Relaxed structures: Pd7SnSb2

In Pd7SnSb2, one Sb atom in 6 was replaced by Ge or Cd. All runs used one cell of 30 atoms, in which the atoms and the lattice relaxed.

Pd7SnSb2 (Fmmm), relaxed in r2SCAN:
{"group": "Fmmm", "cell": {"a": 5.689, "b": 5.691, "c": 22.162}, "sites": [["Pd", "4a", 0, 0, 0], ["Pd", "8f", 0.25, 0.25, 0.25], ["Pd", "16j", 0.25, 0.25, 0.0899], ["Sb", "8i", 0, 0, 0.1687], ["Sn", "4b", 0, 0, 0.5]]}

Pd7SnSb2 (Fmmm), relaxed in PBEsol:
{"group": "Fmmm", "cell": {"a": 5.631, "b": 5.632, "c": 22.132}, "sites": [["Pd", "4a", 0, 0, 0], ["Pd", "8f", 0.25, 0.25, 0.25], ["Pd", "16j", 0.25, 0.25, 0.0898], ["Sb", "8i", 0, 0, 0.1687], ["Sn", "4b", 0, 0, 0.5]]}

Ge substituting for Sb in Pd7SnSb2 (Fmmm), 1 in 6, relaxed in r2SCAN:
{"group": "Fmm2", "cell": {"a": 5.686, "b": 17.059, "c": 21.836}, "sites": [["Ge", "4a", 0, 0, 0.5013], ["Pd", "4a", 0, 0, 0.3364], ["Pd", "8b", 0.25, 0.25, 0.0876], ["Pd", "8b", 0.25, 0.25, 0.2416], ["Pd", "8b", 0.25, 0.25, 0.4208], ["Pd", "8c", 0, 0.1639, 0.8335], ["Pd", "16e", 0.2459, 0.0816, 0.576], ["Pd", "16e", 0.2466, 0.0823, 0.4294], ["Pd", "16e", 0.2479, 0.0817, 0.2438], ["Sb", "4a", 0, 0, 0.1604], ["Sb", "8c", 0, 0.1605, 0.6638], ["Sb", "8c", 0, 0.1723, 0.0025], ["Sn", "4a", 0, 0, 0.8382], ["Sn", "8c", 0, 0.1653, 0.3334]]}

Ge substituting for Sb in Pd7SnSb2 (Fmmm), 1 in 6, relaxed in PBEsol:
{"group": "Fmm2", "cell": {"a": 5.63, "b": 16.886, "c": 21.799}, "sites": [["Ge", "4a", 0, 0, 0.5009], ["Pd", "4a", 0, 0, 0.3371], ["Pd", "8b", 0.25, 0.25, 0.0891], ["Pd", "8b", 0.25, 0.25, 0.2407], ["Pd", "8b", 0.25, 0.25, 0.4204], ["Pd", "8c", 0, 0.1644, 0.8332], ["Pd", "16e", 0.2466, 0.0817, 0.5753], ["Pd", "16e", 0.2474, 0.0829, 0.4296], ["Pd", "16e", 0.2476, 0.0815, 0.2443], ["Sb", "4a", 0, 0, 0.1602], ["Sb", "8c", 0, 0.1586, 0.6638], ["Sb", "8c", 0, 0.1741, 0.0029], ["Sn", "4a", 0, 0, 0.8388], ["Sn", "8c", 0, 0.1655, 0.3331]]}

Cd substituting for Sb in Pd7SnSb2 (Fmmm), 1 in 6, relaxed in r2SCAN:
{"group": "Fmm2", "cell": {"a": 5.695, "b": 17.077, "c": 22.091}, "sites": [["Cd", "4a", 0, 0, 0.1618], ["Pd", "4a", 0, 0, 0.3363], ["Pd", "8b", 0.25, 0.25, 0.0914], ["Pd", "8b", 0.25, 0.25, 0.2382], ["Pd", "8b", 0.25, 0.25, 0.4224], ["Pd", "8c", 0, 0.1704, 0.8327], ["Pd", "16e", 0.2477, 0.0854, 0.9243], ["Pd", "16e", 0.2484, 0.082, 0.2471], ["Pd", "16e", 0.2487, 0.0842, 0.5776], ["Sb", "4a", 0, 0, 0.4999], ["Sb", "8c", 0, 0.1555, 0.6652], ["Sb", "8c", 0, 0.173, 0.0044], ["Sn", "4a", 0, 0, 0.8354], ["Sn", "8c", 0, 0.167, 0.331]]}

Cd substituting for Sb in Pd7SnSb2 (Fmmm), 1 in 6, relaxed in PBEsol:
{"group": "Fmm2", "cell": {"a": 5.639, "b": 16.912, "c": 22.029}, "sites": [["Cd", "4a", 0, 0, 0.5049], ["Pd", "4a", 0, 0, 0.3301], ["Pd", "8b", 0.25, 0.25, 0.0745], ["Pd", "8b", 0.25, 0.25, 0.2449], ["Pd", "8b", 0.25, 0.25, 0.4288], ["Pd", "8c", 0, 0.1698, 0.8343], ["Pd", "16e", 0.2476, 0.0855, 0.7422], ["Pd", "16e", 0.248, 0.0819, 0.4195], ["Pd", "16e", 0.2498, 0.0841, 0.0892], ["Sb", "4a", 0, 0, 0.1666], ["Sb", "8c", 0, 0.1546, 0.0016], ["Sb", "8c", 0, 0.1742, 0.6622], ["Sn", "4a", 0, 0, 0.831], ["Sn", "8c", 0, 0.1671, 0.3357]]}
